Relaxed structures: TiMoN2

Biaxial strain was applied to TiMoN2 in the (0001) plane. Positive strain is tensile. The atoms and the rest of the lattice relaxed, so that the only stress is the imposed one.

TiMoN2 (P-6), -0.8% biaxial strain in the (0001) plane, relaxed in r2SCAN (VASP):
{"group": "P-6", "cell": {"a": 5.037, "c": 5.689}, "sites": [["Mo", "1c", "1/3", "2/3", 0], ["Mo", "1d", "1/3", "2/3", 0.5], ["Mo", "1f", "2/3", "1/3", 0.5], ["N", "6l", 0.3852, 0.0005, 0.2519], ["Ti", "1e", "2/3", "1/3", 0], ["Ti", "2g", 0, 0, 0.2472]]}

TiMoN2 (P-6), -0.8% biaxial strain in the (0001) plane, relaxed in PBEsol (VASP):
{"group": "P-6", "cell": {"a": 5.003, "c": 5.644}, "sites": [["Mo", "1c", "1/3", "2/3", 0], ["Mo", "1d", "1/3", "2/3", 0.5], ["Mo", "1f", "2/3", "1/3", 0.5], ["N", "6l", 0.3867, 0.0003, 0.2515], ["Ti", "1e", "2/3", "1/3", 0], ["Ti", "2g", 0, 0, 0.2483]]}

TiMoN2 (P-6), +0.8% biaxial strain in the (0001) plane, relaxed in r2SCAN (VASP):
{"group": "P-6", "cell": {"a": 5.118, "c": 5.641}, "sites": [["Mo", "1c", "1/3", "2/3", 0], ["Mo", "1d", "1/3", "2/3", 0.5], ["Mo", "1f", "2/3", "1/3", 0.5], ["N", "6l", 0.3834, 0.0003, 0.2519], ["Ti", "1e", "2/3", "1/3", 0], ["Ti", "2g", 0, 0, 0.2478]]}

TiMoN2 (P-6), +0.8% biaxial strain in the (0001) plane, relaxed in PBEsol (VASP):
{"group": "P-6", "cell": {"a": 5.084, "c": 5.595}, "sites": [["Mo", "1c", "1/3", "2/3", 0], ["Mo", "1d", "1/3", "2/3", 0.5], ["Mo", "1f", "2/3", "1/3", 0.5], ["N", "6l", 0.3848, 0.0001, 0.2515], ["Ti", "1e", "2/3", "1/3", 0], ["Ti", "2g", 0, 0, 0.2488]]}

TiMoN2 (P-6), +1.6% biaxial strain in the (0001) plane, relaxed in r2SCAN (VASP):
{"group": "P-6", "cell": {"a": 5.159, "c": 5.621}, "sites": [["Mo", "1c", "1/3", "2/3", 0], ["Mo", "1d", "1/3", "2/3", 0.5], ["Mo", "1f", "2/3", "1/3", 0.5], ["N", "6l", 0.3826, 0.0001, 0.2519], ["Ti", "1e", "2/3", "1/3", 0], ["Ti", "2g", 0, 0, 0.2481]]}

TiMoN2 (P-6), +1.6% biaxial strain in the (0001) plane, relaxed in PBEsol (VASP):
{"group": "P-6", "cell": {"a": 5.124, "c": 5.574}, "sites": [["Mo", "1c", "1/3", "2/3", 0], ["Mo", "1d", "1/3", "2/3", 0.5], ["Mo", "1f", "2/3", "1/3", 0.5], ["N", "6l", 0.0001, 0.3841, 0.2516], ["Ti", "1e", "2/3", "1/3", 0], ["Ti", "2g", 0, 0, 0.249]]}

TiMoN2 (P-6), +1.6% biaxial strain in the (0001) plane, other dimensions held, relaxed in r2SCAN (VASP):
{"group": "P-6", "cell": {"a": 5.159, "c": 5.664}, "sites": [["Mo", "1c", "1/3", "2/3", 0], ["Mo", "1d", "1/3", "2/3", 0.5], ["Mo", "1f", "2/3", "1/3", 0.5], ["N", "6l", 0.3826, 0, 0.2522], ["Ti", "1e", "2/3", "1/3", 0], ["Ti", "2g", 0, 0, 0.2479]]}

TiMoN2 (P-6), +1.6% biaxial strain in the (0001) plane, other dimensions held, relaxed in PBEsol (VASP):
{"group": "P-6", "cell": {"a": 5.124, "c": 5.618}, "sites": [["Mo", "1c", "1/3", "2/3", 0], ["Mo", "1d", "1/3", "2/3", 0.5], ["Mo", "1f", "2/3", "1/3", 0.5], ["N", "6l", 0.0002, 0.3842, 0.2518], ["Ti", "1e", "2/3", "1/3", 0], ["Ti", "2g", 0, 0, 0.2489]]}
